Relaxed structures: GeSiO4

In GeSiO4, a fraction x of the Ge atoms was replaced by Sn. Every composition used one cell of 12 atoms with 2 of these sites, and the atoms and the lattice relaxed.

SnGeSi2O8 (P1), relaxed in PBE (VASP):
12
Lattice="6.1252 -4.4044 0.1848 6.0398 4.2844 0.1163 -2.4381 -0.0126 4.5889" pbc="T T T"
Ge 4.129 -1.087 0.468
O 8.984 1.925 0.677
O 7.712 -0.359 0.879
O 3.501 0.501 0.96
O 5.431 -1.609 1.535
Si 6.815 -0.94 2.11
Sn 2.842 0.934 2.767
O 7.622 -2.087 2.922
O 6.462 0.259 3.16
O 2.222 -0.833 3.396
O 4.276 1.6 3.93
Si 5.641 0.846 4.441

SnSiO4 (Cc), relaxed in PBE (VASP):
{"group": "Cc", "cell": {"a": 12.246, "b": 9.001, "c": 5.123, "beta": 113.91}, "sites": [["O", "4a", 0.0178, 0.3078, 0.2049], ["O", "4a", 0.1514, 0.4604, 0.6728], ["O", "4a", 0.2547, 0.289, 0.4073], ["O", "4a", 0.3285, 0.0791, 0.9709], ["Si", "4a", 0.1436, 0.3988, 0.3659], ["Sn", "4a", 0.3539, 0.1267, 0.6228]]}
